Relaxed structures: Cu2Sb

Films of Cu2Sb with (001) faces were cut to different thicknesses. Each has the bulk's composition, and bare surfaces. The in-plane lattice was held at the bulk's, and all atoms relaxed.

Cu2Sb (P4/nmm), relaxed in PBE (Quantum ESPRESSO):
{"group": "P4/nmm", "origin": 2, "cell": {"a": 4.025, "c": 6.144}, "sites": [["Cu", "2a", 0.25, 0.75, 0], ["Cu", "2c", 0.25, 0.25, 0.7357], ["Sb", "2c", 0.25, 0.25, 0.3015]]}

The (001) surface of Cu2Sb (P4/nmm), 12.3 Å film, relaxed in PBE (Quantum ESPRESSO):
12
Lattice="4.0245 0 0 0 4.0245 0 0 0 22.854" pbc="T T F"
Sb 2.012 0 6.364
Cu 0 2.012 6.791
Cu 0 0 8.322
Cu 2.012 2.012 8.322
Cu 2.012 0 9.935
Sb 0 2.012 10.203
Sb 2.012 0 12.651
Cu 0 2.012 12.919
Cu 0 0 14.532
Cu 2.012 2.012 14.532
Cu 2.012 0 16.063
Sb 0 2.012 16.49
